Relaxed structures: Ni2CuAl3

Biaxial strain was applied to Ni2CuAl3 in the (100) plane. Positive strain is tensile. Indices refer to the conventional cell of the ordered crystal (Pm). The atoms and the rest of the lattice relaxed, so that the only stress is the imposed one.

Ni2CuAl3 (Pm), -0.75% biaxial strain in the (100) plane, relaxed in PBEsol (VASP):
{"group": "Pm", "cell": {"a": 4.453, "b": 2.769, "c": 6.105, "beta": 91.75}, "sites": [["Al", "1a", 0.3413, 0, 0.6922], ["Al", "1b", 0.1769, 0.5, 0.3078], ["Al", "1b", 0.8295, 0.5, 0.6598], ["Cu", "1a", 0.9821, 0, 0.9973], ["Ni", "1a", 0.6607, 0, 0.3454], ["Ni", "1b", 0.5095, 0.5, 0.9975]]}

Ni2CuAl3 (Pm), +0.75% biaxial strain in the (100) plane, relaxed in PBEsol (VASP):
{"group": "Pm", "cell": {"a": 4.373, "b": 2.81, "c": 6.2, "beta": 93.53}, "sites": [["Al", "1a", 0.3442, 0, 0.6943], ["Al", "1b", 0.1758, 0.5, 0.3068], ["Al", "1b", 0.831, 0.5, 0.6584], ["Cu", "1a", 0.9797, 0, 0.9955], ["Ni", "1a", 0.6644, 0, 0.3469], ["Ni", "1b", 0.5049, 0.5, 0.9981]]}

Ni2CuAl3 (Pm), +1.5% biaxial strain in the (100) plane, relaxed in PBEsol (VASP):
{"group": "Pm", "cell": {"a": 4.338, "b": 2.831, "c": 6.248, "beta": 94.46}, "sites": [["Al", "1a", 0.3461, 0, 0.6959], ["Al", "1b", 0.175, 0.5, 0.3061], ["Al", "1b", 0.8319, 0.5, 0.6574], ["Cu", "1a", 0.9782, 0, 0.9943], ["Ni", "1a", 0.6664, 0, 0.3476], ["Ni", "1b", 0.5024, 0.5, 0.9987]]}

Ni2CuAl3 (Pm), +1.5% biaxial strain in the (100) plane, other dimensions held, relaxed in PBEsol (VASP):
{"group": "Pm", "cell": {"a": 4.412, "b": 2.831, "c": 6.244, "beta": 92.57}, "sites": [["Al", "1a", 0.344, 0, 0.6951], ["Al", "1b", 0.1767, 0.5, 0.3059], ["Al", "1b", 0.8305, 0.5, 0.6583], ["Cu", "1a", 0.9794, 0, 0.9963], ["Ni", "1a", 0.6631, 0, 0.3475], ["Ni", "1b", 0.5064, 0.5, 0.9969]]}
